Relaxed structures: C

The amount of B in C was varied, by putting it in place of one C atom in cells of 50, 32 and 16 atoms. In each cell the atoms and the lattice relaxed.

B substituting for C in C (R-3m), 2% B, relaxed in rev-vdW-DF2 (VASP):
{"group": "R3m", "cell": {"a": 12.368, "c": 9.96}, "sites": [["B", "3a", 0, 0, 0.3644], ["C", "3a", 0, 0, 0.0334], ["C", "9b", 0.0664, 0.5332, 0.6998], ["C", "9b", 0.0666, 0.1331, 0.7011], ["C", "9b", 0.0668, 0.5334, 0.3673], ["C", "9b", 0.0697, 0.1393, 0.3655], ["C", "9b", 0.1328, 0.0664, 0.7012], ["C", "9b", 0.1334, 0.0667, 0.0332], ["C", "9b", 0.1998, 0.3995, 0.0329], ["C", "9b", 0.2004, 0.4008, 0.3671], ["C", "18c", 0.0011, 0.2025, 0.3661], ["C", "18c", 0.067, 0.335, 0.3669], ["C", "18c", 0.0675, 0.3334, 0.7002], ["C", "18c", 0.1335, 0.4666, 0.7]]}

B substituting for C in C (R-3m), 2% B, relaxed in optB88-vdW (SIESTA):
{"group": "R3m", "cell": {"a": 12.545, "c": 9.711}, "sites": [["B", "3a", 0, 0, 0.9653], ["C", "3a", 0, 0, 0.6345], ["C", "9b", 0.0663, 0.5332, 0.2999], ["C", "9b", 0.0666, 0.1331, 0.3003], ["C", "9b", 0.0668, 0.5334, 0.967], ["C", "9b", 0.0695, 0.1391, 0.9661], ["C", "9b", 0.1328, 0.0664, 0.3006], ["C", "9b", 0.1333, 0.0667, 0.6336], ["C", "9b", 0.1998, 0.3996, 0.6332], ["C", "9b", 0.2004, 0.4009, 0.9665], ["C", "18c", 0.0011, 0.2025, 0.9661], ["C", "18c", 0.067, 0.3351, 0.9667], ["C", "18c", 0.0675, 0.3334, 0.2999], ["C", "18c", 0.1335, 0.4666, 0.3003]]}

B substituting for C in C (R-3m), 3.12% B, relaxed in rev-vdW-DF2 (VASP):
{"group": "R3m", "cell": {"a": 9.913, "c": 9.882}, "sites": [["B", "3a", 0, 0, 0.4156], ["C", "3a", 0, 0, 0.0842], ["C", "9b", 0.0002, 0.5001, 0.4167], ["C", "9b", 0.0831, 0.1662, 0.0835], ["C", "9b", 0.0835, 0.167, 0.7503], ["C", "9b", 0.1669, 0.3337, "5/12"], ["C", "9b", 0.1672, 0.0836, 0.75], ["C", "9b", 0.1738, 0.0869, 0.4163], ["C", "18c", 0.0819, 0.4139, 0.0831], ["C", "18c", 0.0847, 0.4169, 0.7502]]}

B substituting for C in C (R-3m), 3.12% B, relaxed in optB88-vdW (SIESTA):
{"group": "R3m", "cell": {"a": 10.054, "c": 9.672}, "sites": [["B", "3a", 0, 0, 0.9157], ["C", "3a", 0, 0, 0.5848], ["C", "9b", 0.0002, 0.5001, 0.9166], ["C", "9b", 0.0831, 0.1662, 0.5836], ["C", "9b", 0.0835, 0.1669, 0.2501], ["C", "9b", 0.1668, 0.3336, 0.9167], ["C", "9b", 0.1672, 0.0836, 0.2497], ["C", "9b", 0.1734, 0.0867, 0.9164], ["C", "18c", 0.0819, 0.414, 0.583], ["C", "18c", 0.0847, 0.4169, 0.2504]]}

B substituting for C in C (R-3m), 6.25% B, relaxed in rev-vdW-DF2 (VASP):
{"group": "R3m", "cell": {"a": 4.983, "c": 19.725}, "sites": [["B", "3a", 0, 0, 0.4169], ["C", "3a", 0, 0, 0.0832], ["C", "3a", 0, 0, 0.5831], ["C", "3a", 0, 0, 0.9168], ["C", "9b", 0.0001, 0.5001, 0.9168], ["C", "9b", 0.0033, 0.5017, 0.4166], ["C", "9b", 0.1667, 0.3334, 0.9167], ["C", "9b", 0.1712, 0.3423, 0.4166]]}

B substituting for C in C (R-3m), 6.25% B, relaxed in optB88-vdW (SIESTA):
{"group": "R3m", "cell": {"a": 5.053, "c": 19.312}, "sites": [["B", "3a", 0, 0, 0.5831], ["C", "3a", 0, 0, 0.083], ["C", "3a", 0, 0, 0.4169], ["C", "3a", 0, 0, 0.9169], ["C", "9b", 0.0001, 0.5001, 0.4166], ["C", "9b", 0.0084, 0.5042, 0.9169], ["C", "9b", 0.1667, 0.3334, 0.4164], ["C", "9b", 0.1683, 0.3367, 0.9168]]}
